Relaxed structures: Mg3MnO4

Films of Mg3MnO4 with (100) faces were cut to different thicknesses. Each has the bulk's composition, and bare surfaces. The in-plane lattice was held at the bulk's, and all atoms relaxed.

Mg3MnO4 (I4/mmm), spin-polarized, not the ground state, relaxed in PBEsol:
{"group": "I4/mmm", "cell": {"a": 4.26, "c": 8.583}, "sites": [["Mg", "2a", 0, 0, 0], ["Mg", "4d", 0, 0.5, 0.25], ["Mn", "2b", 0, 0, 0.5], ["O", "4c", 0, 0.5, 0], ["O", "4e", 0, 0, 0.2415]]}

Mg3MnO4 (I4/mmm), spin-polarized, not the ground state, relaxed in r2SCAN:
{"group": "I4/mmm", "cell": {"a": 4.271, "c": 8.564}, "sites": [["Mg", "2a", 0, 0, 0], ["Mg", "4d", 0, 0.5, 0.25], ["Mn", "2b", 0, 0, 0.5], ["O", "4c", 0, 0.5, 0], ["O", "4e", 0, 0, 0.241]]}

The (100) surface of Mg3MnO4 (I4/mmm), 4.3 Å film, spin-polarized, not the ground state, relaxed in HSE06:
16
Lattice="4.2704 0 0 0 8.5551 0 0 0 15.13" pbc="T T F"
O 0 0 6.447
Mn 2.135 0 6.434
O 2.135 2.203 6.504
O 0 4.278 6.487
O 2.135 6.352 6.504
Mg 0 2.176 6.558
Mg 2.135 4.278 6.58
Mg 0 6.379 6.558
Mg 0 0 8.55
O 2.135 0 8.643
O 0 2.075 8.626
Mg 2.135 2.101 8.572
O 0 6.48 8.626
Mg 2.135 6.454 8.572
Mn 0 4.278 8.696
O 2.135 4.278 8.683

The (100) surface of Mg3MnO4 (I4/mmm), 4.3 Å film, spin-polarized, not the ground state, relaxed in PBEsol:
16
Lattice="4.26 0 0 0 8.5831 0 0 0 15.13" pbc="T T F"
O 0 0 6.467
Mn 2.13 0 6.479
Mg 0 2.163 6.545
O 2.13 2.196 6.502
O 0 4.292 6.478
Mg 0 6.42 6.545
O 2.13 6.388 6.502
Mg 2.13 4.292 6.561
Mg 0 0 8.569
O 0 2.096 8.628
Mg 2.13 2.128 8.585
O 0 6.487 8.628
Mg 2.13 6.455 8.585
O 2.13 0 8.652
Mn 0 4.292 8.651
O 2.13 4.292 8.663

The (100) surface of Mg3MnO4 (I4/mmm), 4.3 Å film, spin-polarized, not the ground state, relaxed in r2SCAN:
16
Lattice="4.2696 0 0 0 8.5704 0 0 0 15.13" pbc="T T F"
Mn 2.135 0 6.441
O 0 0 6.458
O 2.135 2.203 6.507
O 0 4.285 6.49
O 2.135 6.367 6.507
Mg 0 2.174 6.551
Mg 2.135 4.285 6.572
Mg 0 6.397 6.551
Mg 0 0 8.558
O 2.135 0 8.64
O 0 2.082 8.623
Mg 2.135 2.111 8.579
O 0 6.488 8.623
Mg 2.135 6.459 8.579
Mn 0 4.285 8.689
O 2.135 4.285 8.672

The (100) surface of Mg3MnO4 (I4/mmm), 6.4 Å film, spin-polarized, not the ground state, relaxed in HSE06:
24
Lattice="4.2704 0 0 0 8.5551 0 0 0 17.26" pbc="T T F"
Mn 2.135 0 6.442
O 0 4.278 6.434
O 0 0 6.475
O 2.135 2.196 6.525
Mg 2.135 4.278 6.544
O 2.135 6.359 6.525
Mg 0 2.158 6.558
Mg 0 6.397 6.558
Mg 0 0 8.63
O 2.135 0 8.63
O 0 2.071 8.63
Mg 2.135 2.113 8.63
Mn 0 4.278 8.63
O 2.135 4.278 8.63
Mg 2.135 6.442 8.63
O 0 6.484 8.63
Mg 0 2.158 10.702
O 2.135 2.196 10.735
Mg 2.135 4.278 10.716
Mg 0 6.397 10.702
O 2.135 6.359 10.735
O 0 0 10.785
Mn 2.135 0 10.818
O 0 4.278 10.826

The (100) surface of Mg3MnO4 (I4/mmm), 6.4 Å film, spin-polarized, not the ground state, relaxed in PBEsol:
24
Lattice="4.26 0 0 0 8.5831 0 0 0 17.26" pbc="T T F"
O 0 0 6.487
Mn 2.13 0 6.459
Mg 0 2.156 6.548
O 2.13 2.192 6.523
O 0 4.292 6.451
Mg 2.13 4.292 6.538
Mg 0 6.428 6.548
O 2.13 6.391 6.523
Mg 0 0 8.63
O 2.13 0 8.63
O 0 2.085 8.63
Mg 2.13 2.125 8.63
Mn 0 4.292 8.63
O 2.13 4.292 8.63
O 0 6.498 8.63
Mg 2.13 6.458 8.63
Mg 0 2.156 10.712
O 2.13 2.192 10.737
Mg 2.13 4.292 10.722
Mg 0 6.428 10.712
O 2.13 6.391 10.737
O 0 0 10.773
Mn 2.13 0 10.801
O 0 4.292 10.809

The (100) surface of Mg3MnO4 (I4/mmm), 6.4 Å film, spin-polarized, not the ground state, relaxed in r2SCAN:
24
Lattice="4.2696 0 0 0 8.5704 0 0 0 17.26" pbc="T T F"
Mn 2.135 0 6.444
O 0 4.285 6.437
O 0 0 6.484
O 2.135 2.196 6.528
Mg 2.135 4.285 6.539
O 2.135 6.374 6.528
Mg 0 2.16 6.552
Mg 0 6.411 6.552
Mg 0 0 8.63
O 2.135 0 8.63
O 0 2.075 8.63
Mg 2.135 2.119 8.63
Mn 0 4.285 8.63
O 2.135 4.285 8.63
O 0 6.495 8.63
Mg 2.135 6.452 8.63
Mg 0 2.16 10.708
O 2.135 2.196 10.732
Mg 2.135 4.285 10.721
Mg 0 6.411 10.708
O 2.135 6.374 10.732
O 0 0 10.776
Mn 2.135 0 10.816
O 0 4.285 10.823

The (100) surface of Mg3MnO4 (I4/mmm), 8.5 Å film, spin-polarized, not the ground state, relaxed in HSE06:
32
Lattice="4.2704 0 0 0 8.5551 0 0 0 19.39" pbc="T T F"
Mn 2.135 0 6.432
O 0 4.278 6.435
O 0 0 6.466
O 2.135 2.201 6.527
Mg 2.135 4.278 6.545
O 2.135 6.354 6.527
Mg 0 2.159 6.562
Mg 0 6.396 6.562
Mg 0 0 8.615
O 2.135 0 8.602
O 0 2.07 8.643
Mg 2.135 2.124 8.63
Mn 0 4.278 8.621
O 2.135 4.278 8.644
Mg 2.135 6.431 8.63
O 0 6.485 8.643
O 0 0 10.746
O 2.135 2.207 10.747
O 2.135 6.348 10.747
Mn 2.135 0 10.769
Mg 0 2.153 10.76
O 0 4.278 10.788
Mg 2.135 4.278 10.775
Mg 0 6.402 10.76
Mg 0 0 12.844
Mg 2.135 2.119 12.828
Mg 2.135 6.436 12.828
O 0 2.077 12.863
O 2.135 4.278 12.924
O 0 6.478 12.863
O 2.135 0 12.955
Mn 0 4.278 12.958

The (100) surface of Mg3MnO4 (I4/mmm), 8.5 Å film, spin-polarized, not the ground state, relaxed in PBEsol:
32
Lattice="4.26 0 0 0 8.5831 0 0 0 19.39" pbc="T T F"
O 0 4.292 6.443
O 0 0 6.48
Mn 2.13 0 6.457
O 2.13 2.195 6.526
Mg 2.13 4.292 6.538
O 2.13 6.388 6.526
Mg 0 2.153 6.551
Mg 0 6.43 6.551
Mg 0 0 8.621
O 2.13 0 8.609
O 0 2.082 8.643
Mg 2.13 2.132 8.632
Mn 0 4.292 8.606
O 2.13 4.292 8.642
O 0 6.501 8.643
Mg 2.13 6.451 8.632
O 0 0 10.748
O 2.13 2.209 10.747
O 2.13 6.374 10.747
Mn 2.13 0 10.784
Mg 0 2.159 10.758
O 0 4.292 10.781
Mg 2.13 4.292 10.769
Mg 0 6.424 10.758
Mg 2.13 2.138 12.839
Mg 2.13 6.445 12.839
Mg 0 0 12.852
O 2.13 0 12.947
O 0 2.096 12.864
Mn 0 4.292 12.933
O 2.13 4.292 12.91
O 0 6.487 12.864

The (100) surface of Mg3MnO4 (I4/mmm), 8.5 Å film, spin-polarized, not the ground state, relaxed in r2SCAN:
32
Lattice="4.2696 0 0 0 8.5704 0 0 0 19.39" pbc="T T F"
Mn 2.135 0 6.434
O 0 4.285 6.437
O 0 0 6.476
O 2.135 2.202 6.531
Mg 2.135 4.285 6.541
O 2.135 6.369 6.531
Mg 0 2.159 6.556
Mg 0 6.411 6.556
Mg 0 0 8.618
O 2.135 0 8.6
O 0 2.074 8.643
Mg 2.135 2.128 8.632
Mn 0 4.285 8.618
O 2.135 4.285 8.643
Mg 2.135 6.442 8.632
O 0 6.497 8.643
O 0 0 10.747
O 2.135 2.212 10.747
O 2.135 6.359 10.747
Mn 2.135 0 10.772
Mg 0 2.157 10.758
O 0 4.285 10.79
Mg 2.135 4.285 10.772
Mg 0 6.414 10.758
Mg 0 0 12.849
Mg 2.135 2.126 12.834
Mg 2.135 6.444 12.834
O 0 2.084 12.859
O 2.135 4.285 12.914
O 0 6.487 12.859
O 2.135 0 12.953
Mn 0 4.285 12.956

The (100) surface of Mg3MnO4 (I4/mmm), 10.6 Å film, spin-polarized, not the ground state, relaxed in HSE06:
40
Lattice="4.2704 0 0 0 8.5551 0 0 0 21.52" pbc="T T F"
Mn 2.135 0 6.43
O 0 4.278 6.43
O 0 0 6.463
O 2.135 2.2 6.526
Mg 2.135 4.278 6.541
O 2.135 6.355 6.526
Mg 0 2.157 6.56
Mg 0 6.398 6.56
Mg 0 0 8.614
O 2.135 0 8.6
O 0 2.066 8.642
Mg 2.135 2.125 8.631
Mn 0 4.278 8.613
O 2.135 4.278 8.637
Mg 2.135 6.43 8.631
O 0 6.489 8.642
O 0 0 10.76
Mn 2.135 0 10.76
Mg 0 2.141 10.76
O 2.135 2.207 10.76
O 0 4.278 10.76
Mg 2.135 4.278 10.76
O 2.135 6.348 10.76
Mg 0 6.414 10.76
Mg 0 0 12.906
O 2.135 0 12.92
O 0 2.066 12.878
Mg 2.135 2.125 12.889
Mn 0 4.278 12.907
O 2.135 4.278 12.883
Mg 2.135 6.43 12.889
O 0 6.489 12.878
Mg 0 2.157 14.959
O 2.135 2.2 14.994
Mg 2.135 4.278 14.979
Mg 0 6.398 14.959
O 2.135 6.355 14.994
O 0 0 15.057
Mn 2.135 0 15.09
O 0 4.278 15.09

The (100) surface of Mg3MnO4 (I4/mmm), 10.6 Å film, spin-polarized, not the ground state, relaxed in PBEsol:
40
Lattice="4.26 0 0 0 8.5831 0 0 0 21.52" pbc="T T F"
O 0 0 6.479
Mn 2.13 0 6.452
O 2.13 2.196 6.528
O 0 4.292 6.453
Mg 2.13 4.292 6.538
O 2.13 6.387 6.528
Mg 0 2.152 6.551
Mg 0 6.431 6.551
Mg 0 0 8.62
O 2.13 0 8.604
O 0 2.079 8.646
Mg 2.13 2.134 8.634
Mn 0 4.292 8.606
O 2.13 4.292 8.641
Mg 2.13 6.449 8.634
O 0 6.504 8.646
O 0 0 10.76
Mn 2.13 0 10.76
Mg 0 2.15 10.76
O 2.13 2.211 10.76
O 0 4.292 10.76
Mg 2.13 4.292 10.76
Mg 0 6.433 10.76
O 2.13 6.372 10.76
Mg 0 0 12.9
O 2.13 0 12.916
O 0 2.079 12.874
Mg 2.13 2.134 12.886
Mn 0 4.292 12.914
O 2.13 4.292 12.879
Mg 2.13 6.449 12.886
O 0 6.504 12.874
O 0 0 15.041
Mg 0 2.152 14.969
O 2.13 2.196 14.992
Mg 2.13 4.292 14.982
Mg 0 6.431 14.969
O 2.13 6.387 14.992
Mn 2.13 0 15.068
O 0 4.292 15.067

The (100) surface of Mg3MnO4 (I4/mmm), 10.6 Å film, spin-polarized, not the ground state, relaxed in r2SCAN:
40
Lattice="4.2696 0 0 0 8.5704 0 0 0 21.52" pbc="T T F"
Mn 2.135 0 6.431
O 0 4.285 6.432
O 0 0 6.474
O 2.135 2.201 6.531
Mg 2.135 4.285 6.537
O 2.135 6.37 6.531
Mg 0 2.158 6.556
Mg 0 6.413 6.556
Mg 0 0 8.617
O 2.135 0 8.599
O 0 2.069 8.644
Mg 2.135 2.129 8.633
Mn 0 4.285 8.61
O 2.135 4.285 8.637
Mg 2.135 6.441 8.633
O 0 6.501 8.644
O 0 0 10.76
Mn 2.135 0 10.76
Mg 0 2.147 10.76
O 2.135 2.212 10.76
O 0 4.285 10.76
Mg 2.135 4.285 10.76
Mg 0 6.424 10.76
O 2.135 6.358 10.76
Mg 0 0 12.903
O 2.135 0 12.921
O 0 2.069 12.876
Mg 2.135 2.129 12.887
Mn 0 4.285 12.91
O 2.135 4.285 12.883
Mg 2.135 6.441 12.887
O 0 6.501 12.876
O 0 0 15.046
Mg 0 2.158 14.964
O 2.135 2.201 14.989
Mg 2.135 4.285 14.983
Mg 0 6.413 14.964
O 2.135 6.37 14.989
Mn 2.135 0 15.089
O 0 4.285 15.088
